Relaxed structures: GeSb2SeTe3

Sheets with different numbers of (0001) layers were taken from layered GeSb2SeTe3, stacked as in the bulk. Each sheet stands free in vacuum, and its atoms and in-plane lattice relaxed.

A sheet of GeSb2SeTe3 (R3m), 1 layer, relaxed in rVV10:
7
Lattice="4.2419 0 0 -2.121 3.6736 0 0 0 24.1269" pbc="T T F"
Se 0 0 6.432
Ge 2.121 1.225 7.599
Te 0 2.449 9.951
Sb 0 0 11.737
Te 2.121 1.225 13.828
Sb 0 2.449 15.908
Te 0 0 17.681

A sheet of GeSb2SeTe3 (R3m), 2 layers, relaxed in rVV10:
14
Lattice="4.2609 0 0 -2.1304 3.69 0 0 0 37.8395" pbc="T T F"
Se 0 0 6.356
Ge 2.13 1.23 7.512
Te 0 2.46 9.856
Sb 0 0 11.635
Te 2.13 1.23 13.711
Sb 0 2.46 15.796
Te 0 0 17.565
Se 2.13 1.23 20.277
Ge 0 2.46 21.47
Te 0 0 23.763
Sb 2.13 1.23 25.549
Te 0 2.46 27.613
Sb 0 0 29.7
Te 2.13 1.23 31.455
